Relaxed structures: W4Se7Te

Biaxial strain was applied to W4Se7Te in the (100) plane. Positive strain is tensile. Indices refer to the conventional cell of the ordered crystal (Cm). On the hexagonal axes of the simpler crystal in which Se and Te aren't told apart, (100) is of the type {0001}. The atoms and the rest of the lattice relaxed, so that the only stress is the imposed one.

W4Se7Te (Cm), -2.4% biaxial strain in the (100) plane, relaxed in PBE+D3(BJ) (VASP):
{"group": "Cm", "cell": {"a": 26.766, "b": 3.228, "c": 5.585, "beta": 102.02}, "sites": [["Se", "2a", 0.0582, 0.5, 0.8916], ["Se", "2a", 0.0584, 0, 0.3912], ["Se", "2a", 0.1886, 0, 0.5228], ["Se", "2a", 0.1889, 0.5, 0.0203], ["Se", "2a", 0.3126, 0, 0.9796], ["Se", "2a", 0.4426, 0.5, 0.6086], ["Se", "2a", 0.4436, 0, 0.1116], ["Te", "2a", 0.3038, 0.5, 0.4709], ["W", "2a", 0.1234, 0, 0.7903], ["W", "2a", 0.1237, 0.5, 0.2895], ["W", "2a", 0.378, 0.5, 0.209], ["W", "2a", 0.3783, 0, 0.7146]]}

W4Se7Te (Cm), -1.2% biaxial strain in the (100) plane, relaxed in PBE+D3(BJ) (VASP):
{"group": "Cm", "cell": {"a": 26.652, "b": 3.268, "c": 5.654, "beta": 102.22}, "sites": [["Se", "2a", 0.0566, 0.5, 0.8886], ["Se", "2a", 0.0578, 0, 0.392], ["Se", "2a", 0.1872, 0.5, 0.0202], ["Se", "2a", 0.3114, 0, 0.9798], ["Se", "2a", 0.3116, 0.5, 0.4774], ["Se", "2a", 0.4413, 0.5, 0.6084], ["Se", "2a", 0.4415, 0, 0.1081], ["Te", "2a", 0.1958, 0, 0.5289], ["W", "2a", 0.1218, 0.5, 0.2848], ["W", "2a", 0.122, 0, 0.7918], ["W", "2a", 0.3763, 0, 0.7104], ["W", "2a", 0.3766, 0.5, 0.2096]]}

W4Se7Te (Cm), +1.2% biaxial strain in the (100) plane, relaxed in PBE+D3(BJ) (VASP):
{"group": "Cm", "cell": {"a": 26.436, "b": 3.347, "c": 5.791, "beta": 102.64}, "sites": [["Se", "2a", 0.059, 0.5, 0.8924], ["Se", "2a", 0.0592, 0, 0.3921], ["Se", "2a", 0.1879, 0, 0.5222], ["Se", "2a", 0.1881, 0.5, 0.0198], ["Se", "2a", 0.3131, 0, 0.9801], ["Se", "2a", 0.4415, 0.5, 0.6071], ["Se", "2a", 0.443, 0, 0.1113], ["Te", "2a", 0.3049, 0.5, 0.4716], ["W", "2a", 0.1234, 0, 0.7904], ["W", "2a", 0.1237, 0.5, 0.2897], ["W", "2a", 0.3779, 0.5, 0.2069], ["W", "2a", 0.3782, 0, 0.7163]]}

W4Se7Te (Cm), +2.4% biaxial strain in the (100) plane, relaxed in PBE+D3(BJ) (VASP):
{"group": "Cm", "cell": {"a": 26.333, "b": 3.387, "c": 5.86, "beta": 102.84}, "sites": [["Se", "2a", 0.0572, 0.5, 0.8887], ["Se", "2a", 0.0589, 0, 0.3933], ["Se", "2a", 0.1867, 0.5, 0.0196], ["Se", "2a", 0.3121, 0, 0.9804], ["Se", "2a", 0.3123, 0.5, 0.4781], ["Se", "2a", 0.4405, 0.5, 0.6077], ["Se", "2a", 0.4407, 0, 0.1074], ["Te", "2a", 0.1948, 0, 0.528], ["W", "2a", 0.1218, 0.5, 0.2831], ["W", "2a", 0.1221, 0, 0.7936], ["W", "2a", 0.3763, 0, 0.7103], ["W", "2a", 0.3765, 0.5, 0.2097]]}

W4Se7Te (Cm), +2.4% biaxial strain in the (100) plane, other dimensions held, relaxed in PBE+D3(BJ) (VASP):
{"group": "Cm", "cell": {"a": 26.571, "b": 3.387, "c": 5.86, "beta": 102.72}, "sites": [["Se", "2a", 0.0577, 0.5, 0.8894], ["Se", "2a", 0.0594, 0, 0.3938], ["Se", "2a", 0.1861, 0.5, 0.0189], ["Se", "2a", 0.3127, 0, 0.9809], ["Se", "2a", 0.3129, 0.5, 0.4789], ["Se", "2a", 0.44, 0.5, 0.6071], ["Se", "2a", 0.4402, 0, 0.1068], ["Te", "2a", 0.1942, 0, 0.5274], ["W", "2a", 0.1218, 0.5, 0.2831], ["W", "2a", 0.1221, 0, 0.7935], ["W", "2a", 0.3763, 0, 0.7103], ["W", "2a", 0.3765, 0.5, 0.2097]]}
